Relaxed structures: Pd3Te

In Pd3Te, every Pd atom was replaced by Cr, Ga or Mo. Each began in the structure of Pd3Te, and the atoms and the lattice relaxed within its symmetry.

Pd3Te (Fm-3m), unstable to distortion according to a learned potential, relaxed in LDA (GPAW):
{"group": "Fm-3m", "cell": {"a": 6.335}, "sites": [["Pd", "4b", 0, 0, 0.5], ["Pd", "8c", 0.25, 0.25, 0.25], ["Te", "4a", 0, 0, 0]]}

Ga3Te (Fm-3m), unstable to distortion according to a learned potential, relaxed in LDA (GPAW):
{"group": "Fm-3m", "cell": {"a": 6.923}, "sites": [["Ga", "4b", 0, 0, 0.5], ["Ga", "8c", 0.25, 0.25, 0.25], ["Te", "4a", 0, 0, 0]]}
